Relaxed structures: NiCu2Al

In NiCu2Al, every Al atom was replaced by Zn, In or Pt. Each began in the structure of NiCu2Al, and the atoms and the lattice relaxed within its symmetry.

NiCu2Al (P4/mmm), relaxed in optB86b-vdW (VASP):
{"group": "P4/mmm", "cell": {"a": 3.558, "c": 3.735}, "sites": [["Al", "1c", 0.5, 0.5, 0], ["Cu", "2e", 0, 0.5, 0.5], ["Ni", "1a", 0, 0, 0]]}

NiCu2Zn (P4/mmm), relaxed in r2SCAN (our DFT code):
{"group": "P4/mmm", "cell": {"a": 3.545, "c": 3.662}, "sites": [["Cu", "2e", 0, 0.5, 0.5], ["Ni", "1a", 0, 0, 0], ["Zn", "1c", 0.5, 0.5, 0]]}

NiCu2Zn (P4/mmm), relaxed in optB86b-vdW (VASP):
{"group": "P4/mmm", "cell": {"a": 3.573, "c": 3.676}, "sites": [["Cu", "2e", 0, 0.5, 0.5], ["Ni", "1a", 0, 0, 0], ["Zn", "1c", 0.5, 0.5, 0]]}

NiCu2Zn (P4/mmm), relaxed in r2SCAN+rVV10 (our DFT code):
{"group": "P4/mmm", "cell": {"a": 3.531, "c": 3.646}, "sites": [["Cu", "2e", 0, 0.5, 0.5], ["Ni", "1a", 0, 0, 0], ["Zn", "1c", 0.5, 0.5, 0]]}

NiCu2In (P4/mmm), relaxed in optB86b-vdW (VASP):
{"group": "P4/mmm", "cell": {"a": 3.722, "c": 3.911}, "sites": [["Cu", "2e", 0, 0.5, 0.5], ["In", "1c", 0.5, 0.5, 0], ["Ni", "1a", 0, 0, 0]]}

NiCu2In (P4/mmm), relaxed in r2SCAN+rVV10 (our DFT code):
{"group": "P4/mmm", "cell": {"a": 3.691, "c": 3.866}, "sites": [["Cu", "2e", 0, 0.5, 0.5], ["In", "1c", 0.5, 0.5, 0], ["Ni", "1a", 0, 0, 0]]}

NiCu2Pt (P4/mmm), relaxed in optB86b-vdW (VASP):
{"group": "P4/mmm", "cell": {"a": 3.655, "c": 3.713}, "sites": [["Cu", "2e", 0, 0.5, 0.5], ["Ni", "1a", 0, 0, 0], ["Pt", "1c", 0.5, 0.5, 0]]}

NiCu2In (P4/mmm), held on the lattice of NiCu2Al, spin-polarized, relaxed in r2SCAN (our DFT code):
{"group": "P4/mmm", "cell": {"a": 3.539, "c": 3.711}, "sites": [["Cu", "2e", 0, 0.5, 0.5], ["In", "1c", 0.5, 0.5, 0], ["Ni", "1a", 0, 0, 0]]}

NiCu2In (P4/mmm), held on the lattice of NiCu2Al, spin-polarized, relaxed in PBEsol (our DFT code):
{"group": "P4/mmm", "cell": {"a": 3.537, "c": 3.691}, "sites": [["Cu", "2e", 0, 0.5, 0.5], ["In", "1c", 0.5, 0.5, 0], ["Ni", "1a", 0, 0, 0]]}

NiCu2In (P4/mmm), held on the lattice of NiCu2Al, spin-polarized, relaxed in optB86b-vdW (VASP):
{"group": "P4/mmm", "cell": {"a": 3.558, "c": 3.735}, "sites": [["Cu", "2e", 0, 0.5, 0.5], ["In", "1c", 0.5, 0.5, 0], ["Ni", "1a", 0, 0, 0]]}

NiCu2In (P4/mmm), held on the lattice of NiCu2Al, spin-polarized, relaxed in r2SCAN+rVV10 (our DFT code):
{"group": "P4/mmm", "cell": {"a": 3.529, "c": 3.699}, "sites": [["Cu", "2e", 0, 0.5, 0.5], ["In", "1c", 0.5, 0.5, 0], ["Ni", "1a", 0, 0, 0]]}
